Relaxed structures: HfZrRu2Sb2

In HfZrRu2Sb2, every Sb atom was replaced by P, As, Sn or Bi. Each began in the structure of HfZrRu2Sb2, and the atoms and the lattice relaxed within its symmetry.

HfZrRu2Sb2 (P-4m2), relaxed in SCAN+rVV10 (VASP):
{"group": "P-4m2", "cell": {"a": 4.421, "c": 6.255}, "sites": [["Hf", "1c", 0.5, 0.5, 0.5], ["Ru", "2g", 0, 0.5, 0.2528], ["Sb", "1b", 0.5, 0.5, 0], ["Sb", "1d", 0, 0, 0.5], ["Zr", "1a", 0, 0, 0]]}

HfZrRu2P2 (P-4m2), relaxed in PBEsol (our DFT code):
{"group": "P-4m2", "cell": {"a": 4.18, "c": 5.914}, "sites": [["Hf", "1c", 0.5, 0.5, 0.5], ["P", "1b", 0.5, 0.5, 0], ["P", "1d", 0, 0, 0.5], ["Ru", "2g", 0, 0.5, 0.251], ["Zr", "1a", 0, 0, 0]]}

HfZrRu2P2 (P-4m2), relaxed in r2SCAN+SOC (our DFT code):
{"group": "P-4m2", "cell": {"a": 4.205, "c": 5.948}, "sites": [["Hf", "1c", 0.5, 0.5, 0.5], ["P", "1b", 0.5, 0.5, 0], ["P", "1d", 0, 0, 0.5], ["Ru", "2g", 0, 0.5, 0.2517], ["Zr", "1a", 0, 0, 0]]}

HfZrRu2P2 (P-4m2), relaxed in SCAN+rVV10 (VASP):
{"group": "P-4m2", "cell": {"a": 4.189, "c": 5.918}, "sites": [["Hf", "1c", 0.5, 0.5, 0.5], ["P", "1b", 0.5, 0.5, 0], ["P", "1d", 0, 0, 0.5], ["Ru", "2g", 0, 0.5, 0.2537], ["Zr", "1a", 0, 0, 0]]}

HfZrRu2P2 (P-4m2), relaxed in HSE06 (our DFT code):
{"group": "P-4m2", "cell": {"a": 4.186, "c": 5.939}, "sites": [["Hf", "1c", 0.5, 0.5, 0.5], ["P", "1b", 0.5, 0.5, 0], ["P", "1d", 0, 0, 0.5], ["Ru", "2g", 0, 0.5, 0.2506], ["Zr", "1a", 0, 0, 0]]}

HfZrRu2As2 (P-4m2), relaxed in PBEsol (our DFT code):
{"group": "P-4m2", "cell": {"a": 4.266, "c": 6.032}, "sites": [["As", "1b", 0.5, 0.5, 0], ["As", "1d", 0, 0, 0.5], ["Hf", "1c", 0.5, 0.5, 0.5], ["Ru", "2g", 0, 0.5, 0.2513], ["Zr", "1a", 0, 0, 0]]}

HfZrRu2As2 (P-4m2), relaxed in r2SCAN+SOC (our DFT code):
{"group": "P-4m2", "cell": {"a": 4.29, "c": 6.069}, "sites": [["As", "1b", 0.5, 0.5, 0], ["As", "1d", 0, 0, 0.5], ["Hf", "1c", 0.5, 0.5, 0.5], ["Ru", "2g", 0, 0.5, 0.2519], ["Zr", "1a", 0, 0, 0]]}

HfZrRu2As2 (P-4m2), relaxed in SCAN+rVV10 (VASP):
{"group": "P-4m2", "cell": {"a": 4.261, "c": 6.028}, "sites": [["As", "1b", 0.5, 0.5, 0], ["As", "1d", 0, 0, 0.5], ["Hf", "1c", 0.5, 0.5, 0.5], ["Ru", "2g", 0, 0.5, 0.2534], ["Zr", "1a", 0, 0, 0]]}

HfZrRu2As2 (P-4m2), relaxed in HSE06 (our DFT code):
{"group": "P-4m2", "cell": {"a": 4.273, "c": 6.054}, "sites": [["As", "1b", 0.5, 0.5, 0], ["As", "1d", 0, 0, 0.5], ["Hf", "1c", 0.5, 0.5, 0.5], ["Ru", "2g", 0, 0.5, 0.2509], ["Zr", "1a", 0, 0, 0]]}

HfZrRu2Sn2 (P-4m2), relaxed in PBEsol (our DFT code):
{"group": "P-4m2", "cell": {"a": 4.449, "c": 6.284}, "sites": [["Hf", "1c", 0.5, 0.5, 0.5], ["Ru", "2g", 0, 0.5, 0.2526], ["Sn", "1b", 0.5, 0.5, 0], ["Sn", "1d", 0, 0, 0.5], ["Zr", "1a", 0, 0, 0]]}

HfZrRu2Sn2 (P-4m2), relaxed in r2SCAN+SOC (our DFT code):
{"group": "P-4m2", "cell": {"a": 4.477, "c": 6.322}, "sites": [["Hf", "1c", 0.5, 0.5, 0.5], ["Ru", "2g", 0, 0.5, 0.2534], ["Sn", "1b", 0.5, 0.5, 0], ["Sn", "1d", 0, 0, 0.5], ["Zr", "1a", 0, 0, 0]]}

HfZrRu2Sn2 (P-4m2), relaxed in SCAN+rVV10 (VASP):
{"group": "P-4m2", "cell": {"a": 4.45, "c": 6.272}, "sites": [["Hf", "1c", 0.5, 0.5, 0.5], ["Ru", "2g", 0, 0.5, 0.2541], ["Sn", "1b", 0.5, 0.5, 0], ["Sn", "1d", 0, 0, 0.5], ["Zr", "1a", 0, 0, 0]]}

HfZrRu2Sn2 (P-4m2), relaxed in HSE06 (our DFT code):
{"group": "P-4m2", "cell": {"a": 4.459, "c": 6.326}, "sites": [["Hf", "1c", 0.5, 0.5, 0.5], ["Ru", "2g", 0, 0.5, 0.2519], ["Sn", "1b", 0.5, 0.5, 0], ["Sn", "1d", 0, 0, 0.5], ["Zr", "1a", 0, 0, 0]]}

HfZrRu2Bi2 (P-4m2), relaxed in PBEsol (our DFT code):
{"group": "P-4m2", "cell": {"a": 4.504, "c": 6.373}, "sites": [["Bi", "1b", 0.5, 0.5, 0], ["Bi", "1d", 0, 0, 0.5], ["Hf", "1c", 0.5, 0.5, 0.5], ["Ru", "2g", 0, 0.5, 0.2519], ["Zr", "1a", 0, 0, 0]]}

HfZrRu2Bi2 (P-4m2), relaxed in r2SCAN+SOC (our DFT code):
{"group": "P-4m2", "cell": {"a": 4.532, "c": 6.409}, "sites": [["Bi", "1b", 0.5, 0.5, 0], ["Bi", "1d", 0, 0, 0.5], ["Hf", "1c", 0.5, 0.5, 0.5], ["Ru", "2g", 0, 0.5, 0.2526], ["Zr", "1a", 0, 0, 0]]}

HfZrRu2Bi2 (P-4m2), relaxed in SCAN+rVV10 (VASP):
{"group": "P-4m2", "cell": {"a": 4.498, "c": 6.358}, "sites": [["Bi", "1b", 0.5, 0.5, 0], ["Bi", "1d", 0, 0, 0.5], ["Hf", "1c", 0.5, 0.5, 0.5], ["Ru", "2g", 0, 0.5, 0.2522], ["Zr", "1a", 0, 0, 0]]}

HfZrRu2Bi2 (P-4m2), relaxed in HSE06 (our DFT code):
{"group": "P-4m2", "cell": {"a": 4.516, "c": 6.378}, "sites": [["Bi", "1b", 0.5, 0.5, 0], ["Bi", "1d", 0, 0, 0.5], ["Hf", "1c", 0.5, 0.5, 0.5], ["Ru", "2g", 0, 0.5, 0.2517], ["Zr", "1a", 0, 0, 0]]}

HfZrRu2Bi2 (P-4m2), held on the lattice of HfZrRu2Sb2, relaxed in r2SCAN (our DFT code):
{"group": "P-4m2", "cell": {"a": 4.453, "c": 6.302}, "sites": [["Bi", "1b", 0.5, 0.5, 0], ["Bi", "1d", 0, 0, 0.5], ["Hf", "1c", 0.5, 0.5, 0.5], ["Ru", "2g", 0, 0.5, 0.2519], ["Zr", "1a", 0, 0, 0]]}

HfZrRu2Bi2 (P-4m2), held on the lattice of HfZrRu2Sb2, relaxed in PBEsol (our DFT code):
{"group": "P-4m2", "cell": {"a": 4.424, "c": 6.26}, "sites": [["Bi", "1b", 0.5, 0.5, 0], ["Bi", "1d", 0, 0, 0.5], ["Hf", "1c", 0.5, 0.5, 0.5], ["Ru", "2g", 0, 0.5, 0.2516], ["Zr", "1a", 0, 0, 0]]}

HfZrRu2Bi2 (P-4m2), held on the lattice of HfZrRu2Sb2, relaxed in r2SCAN+SOC (our DFT code):
{"group": "P-4m2", "cell": {"a": 4.452, "c": 6.301}, "sites": [["Bi", "1b", 0.5, 0.5, 0], ["Bi", "1d", 0, 0, 0.5], ["Hf", "1c", 0.5, 0.5, 0.5], ["Ru", "2g", 0, 0.5, 0.2522], ["Zr", "1a", 0, 0, 0]]}

HfZrRu2Bi2 (P-4m2), held on the lattice of HfZrRu2Sb2, relaxed in SCAN+rVV10 (VASP):
{"group": "P-4m2", "cell": {"a": 4.422, "c": 6.254}, "sites": [["Bi", "1b", 0.5, 0.5, 0], ["Bi", "1d", 0, 0, 0.5], ["Hf", "1c", 0.5, 0.5, 0.5], ["Ru", "2g", 0, 0.5, 0.2525], ["Zr", "1a", 0, 0, 0]]}

HfZrRu2Bi2 (P-4m2), held on the lattice of HfZrRu2Sb2, relaxed in HSE06 (our DFT code):
{"group": "P-4m2", "cell": {"a": 4.438, "c": 6.271}, "sites": [["Bi", "1b", 0.5, 0.5, 0], ["Bi", "1d", 0, 0, 0.5], ["Hf", "1c", 0.5, 0.5, 0.5], ["Ru", "2g", 0, 0.5, 0.2515], ["Zr", "1a", 0, 0, 0]]}
